Relaxed structures: InGa3Se4

The amount of Si in InGa3Se4 was varied, by putting it in place of one Ga atom (site 3 of 3) in cells of 32 and 16 atoms. In each cell the atoms and the lattice relaxed.

Si substituting for Ga (site 3 of 3) in InGa3Se4 (Cm), 8.33% Si, relaxed in PBE+D3(BJ) (GPAW):
32
Lattice="7.2424 1.8703 6.5006 -8.1032 5.7895 0.0953 -0.804 -7.6995 6.6493" pbc="T T T"
Se -2.594 -0.021 1.87
Se -2.723 3.856 1.968
Se 2.116 -0.009 2.582
Se -5.916 1.931 2.691
Ga -1.597 -1.987 3.195
Ga -1.613 1.964 3.177
Ga 0.868 -1.958 3.514
Ga 0.849 1.933 3.497
Se -3.176 -1.957 5.146
Se -3.192 1.89 5.126
Se -3.125 5.826 5.201
Se 1.892 -1.92 5.761
Se 1.85 1.906 5.752
Se -6.256 0.014 5.87
Si 5.844 1.876 6.321
Ga -2.226 -0.023 6.417
Ga -2.191 -3.813 6.503
Ga -2.241 3.788 6.458
In 0.352 -0.02 6.738
In 0.338 3.807 6.744
In 0.395 -3.827 6.781
In -7.72 -1.905 6.872
Se 4.541 -2.014 8.482
Se -3.534 -0.034 8.552
Se 1.367 -3.861 9.239
Se 1.344 -0.022 9.192
Ga -2.417 -1.907 9.775
Ga -2.439 1.866 9.758
Ga 0.047 -1.939 10.108
Ga 0.023 1.881 10.092
Se 4.173 -3.989 11.752
Se 1.003 -1.952 12.389

Si substituting for Ga (site 3 of 3) in InGa3Se4 (Cm), 16.7% Si, relaxed in PBE+D3(BJ) (GPAW):
16
Lattice="-0.0175 7.6862 -0.0381 0.8426 -3.8122 -6.5886 -8.032 -1.9037 0.1322" pbc="T T T"
In -6.072 -1.873 -6.369
In -5.995 1.985 -6.343
Se -1.787 -0.005 -4.694
Se -1.895 3.857 -4.68
Se -5.08 -1.884 -3.921
Se -4.995 1.951 -3.905
Ga -0.761 1.987 -3.466
Ga -0.736 -1.953 -3.446
Ga -6.339 0.058 -3.013
Ga -6.334 3.851 -3.028
Se -2.301 5.729 -1.465
Se -2.287 1.966 -1.419
Se -5.366 0.043 -0.744
Se -5.39 3.851 -0.748
Si -1.471 3.86 -0.21
Ga -1.354 0.006 -0.128
